Relaxed structures: PbTiO3

Shear strain was applied to PbTiO3 between [110] and [001]. The strain is the decrease of the right angle between them, in hundredths of a radian. Only the atoms relaxed in the strained cells.

PbTiO3 (P4mm), +3% shear strain between [110] and [001], relaxed in HSE06:
{"group": "Cm", "cell": {"a": 5.385, "b": 5.385, "c": 4.686, "beta": 91.73}, "sites": [["O", "2a", 0.4954, 0, 0.1504], ["O", "4b", 0.2476, 0.2486, 0.6278], ["Pb", "2a", 0.009, 0, 0.9584], ["Ti", "2a", 0.0004, 0.5, 0.5168]]}

PbTiO3 (P4mm), +3% shear strain between [110] and [001], relaxed in PBEsol (doubtful: it relaxed to a cell whose proportions differ from the given one's by over 8%):
{"group": "Cm", "cell": {"a": 5.459, "b": 5.458, "c": 4.266, "beta": 91.72}, "sites": [["O", "2a", 0.4965, 0, 0.1183], ["O", "4b", 0.2461, 0.2482, 0.62], ["Pb", "2a", 0.0092, 0, 0.9914], ["Ti", "2a", 0.0022, 0.5, 0.5315]]}

PbTiO3 (P4mm), +3% shear strain between [110] and [001], relaxed in r2SCAN:
{"group": "Cm", "cell": {"a": 5.434, "b": 5.433, "c": 4.487, "beta": 91.72}, "sites": [["O", "2a", 0.4963, 0, 0.1342], ["O", "4b", 0.247, 0.2485, 0.6252], ["Pb", "2a", 0.0086, 0, 0.974], ["Ti", "2a", 0.0012, 0.5, 0.5225]]}

PbTiO3 (P4mm), +4.5% shear strain between [110] and [001], relaxed in HSE06:
{"group": "Cm", "cell": {"a": 5.386, "b": 5.385, "c": 4.687, "beta": 92.59}, "sites": [["O", "2a", 0.4934, 0, 0.1504], ["O", "4b", 0.2464, 0.2479, 0.6276], ["Pb", "2a", 0.0132, 0, 0.9586], ["Ti", "2a", 0.0006, 0.5, 0.5169]]}

PbTiO3 (P4mm), +4.5% shear strain between [110] and [001], relaxed in PBEsol (doubtful: it relaxed to a cell whose proportions differ from the given one's by over 8%):
{"group": "Cm", "cell": {"a": 5.46, "b": 5.458, "c": 4.266, "beta": 92.58}, "sites": [["O", "2a", 0.495, 0, 0.1182], ["O", "4b", 0.2443, 0.2474, 0.6197], ["Pb", "2a", 0.0131, 0, 0.9917], ["Ti", "2a", 0.0031, 0.5, 0.5317]]}

PbTiO3 (P4mm), +4.5% shear strain between [110] and [001], relaxed in r2SCAN:
{"group": "Cm", "cell": {"a": 5.435, "b": 5.433, "c": 4.488, "beta": 92.58}, "sites": [["O", "2a", 0.4947, 0, 0.1342], ["O", "4b", 0.2455, 0.2478, 0.625], ["Pb", "2a", 0.0125, 0, 0.9743], ["Ti", "2a", 0.0017, 0.5, 0.5227]]}
